Relaxed structures: LiGaSe2

The Ga and Li atoms of LiGaSe2 were arranged in different patterns on the sites that they share. All patterns used one cell of 16 atoms with 8 of these sites, and the atoms and the lattice relaxed.

LiGaSe2 (Ibam), relaxed in r2SCAN+D3(BJ) (VASP):
{"group": "Ibam", "cell": {"a": 6.284, "b": 9.109, "c": 6.143}, "sites": [["Ga", "4b", 0, 0.5, 0.25], ["Li", "4a", 0, 0, 0.25], ["Se", "8j", 0.219, 0.3601, 0]]}

LiGaSe2 (Pccm), relaxed in rev-vdW-DF2 (VASP):
{"group": "Pccm", "cell": {"a": 5.0, "b": 6.141, "c": 6.124}, "sites": [["Ga", "2e", 0, 0, 0.25], ["Li", "2g", 0, 0.5, 0.25], ["Se", "4q", 0.2644, 0.227, 0]]}

LiGaSe2 (Pccm), Pccm order with 50% unlike pairs, relaxed in r2SCAN+D3(BJ) (VASP):
{"group": "Pccm", "cell": {"a": 5.027, "b": 6.078, "c": 6.074}, "sites": [["Ga", "2g", 0, 0.5, 0.25], ["Li", "2e", 0, 0, 0.25], ["Se", "4q", 0.2584, 0.2734, 0]]}

LiGaSe2 (Pccm), Pccm order with 50% unlike pairs, relaxed in rev-vdW-DF2 (VASP):
{"group": "Pccm", "cell": {"a": 5.0, "b": 6.141, "c": 6.124}, "sites": [["Ga", "2g", 0, 0.5, 0.25], ["Li", "2e", 0, 0, 0.25], ["Se", "4q", 0.2644, 0.273, 0]]}

LiGaSe2 (P4/nmm), Pccm order with 0% unlike pairs, unstable to distortion according to a learned potential, relaxed in rev-vdW-DF2 (VASP):
{"group": "P4/nmm", "origin": 2, "cell": {"a": 4.531, "c": 7.756}, "sites": [["Ga", "2a", 0.25, 0.75, 0], ["Li", "2b", 0.25, 0.75, 0.5], ["Se", "2c", 0.25, 0.25, 0.1641], ["Se", "2c", 0.25, 0.25, 0.6712]]}
